HgCPN (P21/m)

This crystal was built from HgCN2 (P21/c) by replacing 50% of the N by P in an ordered pattern.

Method
Our DFT code relaxed the cell in r2SCAN+rVV10, with our DFT code's soft PAW datasets, plane waves to 500 eV, Gaussian smearing of 0.1 eV. That geometry also served for the hybrid HSE06 (our DFT code). A copy was also relaxed with rVV10 (our DFT code).

Computing times, on virtual CPUs of a shared AMD EPYC server
Method | k-points | One run
r2SCAN+rVV10 (our DFT code) | 6×5×5 | 62 s on 2 CPUs
rVV10 (our DFT code) | 6×5×5 | 73 s on 1 CPU
r2SCAN+SOC (our DFT code) | 6×5×5 | 2.8 min on 8 CPUs
DD-r2SCANH (our DFT code) | 4×3×3 | 2 min on 2 CPUs
HSE06 (our DFT code) | 3×3×3 | 78 s on 2 CPUs
One run is the wall time to compute the 16-atom cell from scratch, at fixed geometry with those k-points, plus any analysis of its bands, orbitals and charges, which differs between methods. One run of DD-r2SCANH (our DFT code) leaves out the run for its permittivity. Semilocal runs correct the energies, forces and stresses of HSE06 (our DFT code) for a coarse k-mesh, and a single run's time leaves them out.

An atom moved by 1.7 Å as the cell relaxed, so its bonds may not be those that it was built with. Spin-orbit coupling is left out of the properties listed below, though the crystal holds Hg. The formation energy's elemental references include diamond-cubic C and orthorhombic P. The HSE06 k-mesh is coarse, which can put its gap about 0.05 eV off.

Structure
data_HgCPN
_symmetry_space_group_name_H-M 'P21/m'
_symmetry_Int_Tables_number 11
_cell_length_a 4.077
_cell_length_b 7.049
_cell_length_c 5.898
_cell_angle_alpha 90
_cell_angle_beta 109.1
_cell_angle_gamma 90
loop_
_atom_site_label
_atom_site_fract_x
_atom_site_fract_y
_atom_site_fract_z
C1 0.6152 0.25 0.4689
N1 0.1795 0.75 0.3391
P1 0.2748 0.25 0.192
Hg1 0.5 0 0

Properties
Property | Method and value
Band gap (eV) | r2SCAN+rVV10 gives 2.57, HSE06 gives 3.20, rVV10 gives 2.24
Formation energy (eV/atom) | r2SCAN+rVV10 gives 0.298, rVV10 gives 0.275
Volume per atom (Å³) | r2SCAN+rVV10 gives 20.02, rVV10 gives 20.89
Bulk modulus (GPa) | rVV10 gives 19

In r2SCAN+rVV10 the valence edge is mainly P p. Local-orbital LDA in the program SIESTA disagrees on the volume per atom, giving 18.07 Å³.

Stability
At 0 K, r2SCAN+rVV10 finds no imaginary vibration at the zone centre. In r2SCAN+rVV10 it is unstable against its elements.